CaMn3PtO6 (R-3c)

The starting structure is that of Ca4PdO6 (R-3c), with the Ca on one of its sites replaced by Mn, and Pd replaced by Pt.

VASP relaxed the atoms and the lattice in PBE+U, with PBE PAW potentials (O, Ca_pv, Mn_pv, Pt), a 520 eV cutoff, Gaussian smearing of 0.05 eV, U = 3.9 eV on Mn d and 4×4×4 k-points along the computed cell's own vectors. r2SCAN was run once at that geometry, with no U, from the same starting spins. The spins are collinear and spin–orbit coupling is left out, so no moment has an orbital part. An atom's moment is the part within a sphere round it, so the atoms' moments needn't add up to the cell's. In a test, such moments on V to Ni lay typically 0.2 to 0.4 μB from measured ordered moments. In a test, a search of spin orders like the one below ended with antiparallel spins for three in four known antiferromagnets, and with parallel ones for seven in eight ferromagnets.

Computing times, on virtual CPUs of a shared Intel Xeon server
Method | k-points | Work | Runs | Total CPU time
PBE+U (VASP) | 4×4×4 | 1 cell of 22 atoms, relaxed | 6 | 1.8 h
r2SCAN (VASP) | 4×4×4 | 1 cell of 22 atoms, fixed geometry | 1 | 35 min
A total includes any relaxation, mostly from another method's geometry, and further runs for band edges, spin states, other properties or references, whose cells and meshes can differ.

A machine-learned potential finds that the relaxed structure, once disturbed, distorts and gains about 76 meV per atom or more. The PBE+U formation energy is against the pure elements, each relaxed by the same method but with no U on Mn. It includes the fitted corrections of Wang et al. (2021) that the Materials Project uses: −0.687 eV for each O and −1.668 eV for each Mn. In a test on known compounds, such values lay typically 0.05 eV per atom from measured enthalpies, and over 0.18 in one case of ten. It doesn't show whether the crystal is stable against other compounds.

The crystal is trigonal (R-3c). Its 22-atom cell in extended XYZ format, in Å:
22
Lattice="4.6655 2.6936 3.6419 -4.6655 2.6936 3.6419 0 -5.3873 3.6419" pbc="T T T"
O 1.628 0.56 6.561
O -1.299 1.13 6.561
O -0.329 -1.69 6.561
O -3.038 -3.253 6.186
O 4.336 -1.004 6.186
O -1.299 4.257 6.186
O -1.628 -0.56 4.365
O 1.299 -1.13 4.365
O 0.329 1.69 4.365
O 3.038 3.253 4.74
O 1.299 -4.257 4.74
O -4.336 1.004 4.74
Ca 0 0 2.731
Ca 0 0 8.194
Mn -1.552 -2.694 4.552
Mn 3.109 0.002 4.552
Mn -1.557 2.691 4.552
Mn 1.552 2.694 6.373
Mn -3.109 -0.002 6.373
Mn 1.557 -2.691 6.373
Pt 0 0 0
Pt 0 0 5.463

Spin moments in μB, in the same order of atoms:
PBE+U: 0.01 0.01 0.01 0.01 0.01 0.01 −0.01 −0.01 −0.01 −0.01 −0.01 −0.01 0.00 0.00 4.60 4.60 4.60 −4.60 −4.60 −4.60 0.00 0.00
r2SCAN: 0.02 0.02 0.02 0.02 0.02 0.02 −0.02 −0.02 −0.02 −0.02 −0.02 −0.02 0.00 0.00 4.51 4.51 4.51 −4.51 −4.51 −4.51 0.00 0.00

Property | Method and value
Net spin moment of the 22-atom cell | PBE+U gives 0.00 μB, r2SCAN gives 0.00 μB
Formation energy | PBE+U gives −1.835 eV/atom
Volume | PBE+U gives 12.48 Å³ per atom

In PBE+U the state given has antiparallel spins that cancel, and a gap at the computed k-points. Its spins started with sizes of 5 μB on Mn. The crystal was first relaxed from a start with parallel spins, and two other patterns of signs were then tried at that geometry. The lower lay 20 meV per atom of Mn below the first state, so it was relaxed in its turn and is the one given. The first had parallel spins, with a net moment of 30.00 μB for this cell. An order that wasn't tried may lie lower. The relaxation kept the symmetry of the atoms and their starting spins. Any distortions of under 0.02 Å were then averaged out.